SrZrPd2As2 (R3m)

SrZrPd2As2 was modelled from SrZrPd2Sb2 (R3m; itself made from YPtBi by substitution) by replacing Sb by As.

The geometry is from PBEsol (VASP, 450 eV cutoff) under symmetry constraints. Values from the machine-learned potential PET-OMat-S follow a separate relaxation.

Computing times, on virtual CPUs of a shared server
Method | k-points | One run
PBEsol (VASP) | 10×10×10 | 4.5 min on 1 CPU
PET-OMat-S | n/a | under 1 s on 1 CPU
One run is the wall time to compute the 6-atom cell from scratch, at fixed geometry with those k-points, plus any analysis of its bands, orbitals and charges, which differs between methods.

The density of states is a broadened average over interpolated bands, and can be 20% or more from the value at the Fermi level itself.

The crystal is trigonal (R3m). Its primitive cell in extended XYZ format, in Å:
6
Lattice="-4.3642 0 0 2.1821 -3.7795 0 0 -2.5197 7.7947" pbc="T T T"
Sr -2.182 -3.78 5.759
Zr 0 -2.52 1.919
Pd 0 -5.039 7.233
Pd -2.182 -3.78 2.753
As -2.182 -3.78 0.126
As -2.182 -1.26 3.645

Property | PBEsol | PET-OMat-S
Formation energy (eV/atom) | −0.831 | −0.809
Volume per atom (Å³) | 21.43 | 22.52
Bulk modulus (GPa) | n/a | 72
Density of states at E_F (states/eV per atom) | 0.12 | n/a

It has no band gap in PBEsol.

At 0 K, PET-OMat-S finds no imaginary vibration in a supercell of 24 atoms.